CeLaFe4 (F-43m)

CeLaFe4 was built from CeLaRu4 (F-43m) by replacing Ru by Fe.

Method
Structure relaxed by PBEsol in the program VASP. Relaxed separately: the machine-learned potential PET-OMat-S.

Computing times, on virtual CPUs of a shared server
Method | k-points | One run
PBEsol (VASP) | 9×9×9 | 3.9 min on 12 CPUs
r2SCAN+rVV10 (VASP) | 9×9×9 | 15 min on 4 CPUs
PET-OMat-S | n/a | under 1 s on 1 CPU
One run is the wall time to compute the 6-atom cell from scratch, at fixed geometry with those k-points, plus any analysis of its bands, orbitals and charges, which differs between methods.

The spins were started parallel, and another order may lie lower.

Structure
The crystal is cubic, F-43m (No. 216), with a = 7.166 Å. Its sites are Fe 16e (0.126, 0.126, 0.626); La 4c (1/4, 1/4, 1/4); Ce 4a (0, 0, 0).

Properties
Property | Method and value
Formation energy (eV/atom) | PET-OMat-S gives 0.033
Volume per atom (Å³) | PET-OMat-S gives 16.68
Bulk modulus (GPa) | PET-OMat-S gives 73

Stability
At 0 K, PET-OMat-S finds no imaginary vibration in a supercell of 48 atoms.